Ag4SiCSe6 (Pm)

This crystal was built from Ag2CO3 (P21/m) by replacing 50% of the C by Si in an ordered pattern, then replacing O by Se.

Method
VASP relaxed the cell in r2SCAN, with PBE PAW potentials (C, Si, Se, Ag), a 520 eV cutoff, Gaussian smearing of 0.1 eV. That geometry also served for the hybrid HSE06 (VASP) and OFR2 (VASP). A copy was also relaxed with PBEsol (VASP).

Computing times, on virtual CPUs of a shared Intel Xeon server
Method | k-points | One run
r2SCAN (VASP) | 9×3×5 | 3.3 min on 6 CPUs
PBEsol (VASP) | 9×3×5 | 4.8 min on 2 CPUs
OFR2 (VASP) | 9×3×5 | 3.5 min on 4 CPUs
SCAN (VASP) | 9×3×5 | 4 min on 12 CPUs
HSE06 (VASP) | 5×2×3 | 21 min on 16 CPUs
One run is the wall time to compute the 12-atom cell from scratch, at fixed geometry with those k-points, plus any analysis of its bands, orbitals and charges, which differs between methods.

The formation energy's elemental references include diamond-cubic C. Optical values are for the mean permittivity over polarisations, from direct transitions, broadened by 0.1 eV or more, and lack excitons, local fields and phonons. They have a k-mesh of their own (12×4×8), which can leave them a few per cent off. The onset of absorption is not the band gap. In tests on known crystals, it was typically 23% too low in PBEsol and 8% too low in r2SCAN. In tests on known crystals, the index and extinction at 193 nm were typically 0.1 off, and at times 0.6. A method whose gap is too narrow can find absorption in a crystal that is really transparent at that wavelength. OFR2 is an orbital-free form of r2SCAN, made for metals, which takes the density's Laplacian in place of the kinetic energy density. OFR2 typically makes a semiconductor's gap 1.0 eV too narrow.

Structure
The crystal is monoclinic, Pm (No. 6), with a = 3.901 Å, b = 12.409 Å, c = 5.887 Å, β = 93.0°. Its sites are Si 1b (0.726, 1/2, 0.774); C 1a (0.134, 0, 0.254); Se 1b (0.223, 1/2, 0.027), 1a (0.868, 0, 0.986), 2c (0.272, 0.1265, 0.400), 2c (0.705, 0.3499, 0.573); Ag 2c (0.150, 0.3096, 0.210), 2c (0.897, 0.1827, 0.796).

Stability
In r2SCAN it is unstable against its elements.

Properties
Property | r2SCAN | HSE06 | PBEsol | OFR2
Band gap (eV) | 0.04 | 0.49 | 0.00 | 0.00
Formation energy (eV/atom) | 0.035 | n/a | 0.128 | n/a
Volume per atom (Å³) | 23.72 | n/a | 22.82 | n/a
Onset of strong absorption (10 per μm), in eV | 1.59 | n/a | n/a | n/a
Reflectance at 589 nm (%) | 28.5 | n/a | 33.2 | 30.8
Refractive index at 589 nm | 3.11 | n/a | 3.32 | 3.25
Extinction coefficient at 193 nm | 1.47 | n/a | 1.71 | 1.56

The machine-learned potential MACE-MPA-0 has no result, as it relaxes the crystal to another structure.